Computed properties of NiPtSi4 (P21212)

This crystal was derived from PtGe2 (Pnnm) by making a 2 + 2 superlattice of Pt and Ni (001) planes, then replacing Ge by Si.

Method
r2SCAN: meta-GGA DFT (our DFT code), gave the structure
HSE06: hybrid DFT (our DFT code), relaxed for itself
PBEsol: plane-wave DFT (our DFT code), relaxed for itself

Computing times, on virtual CPUs of a shared AMD EPYC server
Method | k-points | One run
r2SCAN (our DFT code) | 6×6×6 | 2 min on 1 CPU
PBEsol (our DFT code) | 6×6×6 | 79 s on 1 CPU
SCAN (VASP) | 6×6×6 | not given
TM (VASP) | 6×6×6 | not given
rMS-RPBEl (VASP) | 6×6×6 | not given
HSE06 (our DFT code) | 6×6×6 | 1.8 min on 6 CPUs
One run is the wall time to compute the 12-atom cell from scratch, at fixed geometry with those k-points, plus any analysis of its bands, orbitals and charges, which differs between methods.

The properties listed below are for a state with no moment on Ni. HSE06 tends to make a metal's bands too wide and its moments too large, so a GGA is often nearer to measurement. The density of states is a broadened average over interpolated bands, and can be 20% or more from the value at the Fermi level itself.

Structure
data_NiPtSi4
_symmetry_space_group_name_H-M 'P21212'
_symmetry_Int_Tables_number 18
_cell_length_a 5.573
_cell_length_b 5.817
_cell_length_c 5.492
_cell_angle_alpha 90
_cell_angle_beta 90
_cell_angle_gamma 90
loop_
_atom_site_label
_atom_site_fract_x
_atom_site_fract_y
_atom_site_fract_z
Si1 0.6679 0.1276 0.1097
Si2 0.176 0.387 0.3591
Ni1 0 0 0.8789
Pt1 0 0 0.371

Stability
At 0 K, PBEsol finds no imaginary vibration at the zone centre.

Properties
Property | Method and value
Formation energy (eV/atom) | r2SCAN gives −0.283, HSE06 gives −0.348, PBEsol gives −0.396
Volume per atom (Å³) | r2SCAN gives 14.84, HSE06 gives 14.65, PBEsol gives 14.62
Bulk modulus (GPa) | r2SCAN gives 153, HSE06 gives 159, PBEsol gives 157
Density of states within 0.4 eV of E_F (states/eV per atom) | r2SCAN gives 0.33, HSE06 gives 0.25, PBEsol gives 0.34
Shear modulus (GPa) | r2SCAN gives 71, HSE06 gives 70, PBEsol gives 66
Debye temperature from elasticity (K) | r2SCAN gives 437, HSE06 gives 434, PBEsol gives 419

It has no band gap in r2SCAN, and the states at the Fermi level are mainly Si p and Ni d. It has none in HSE06 either.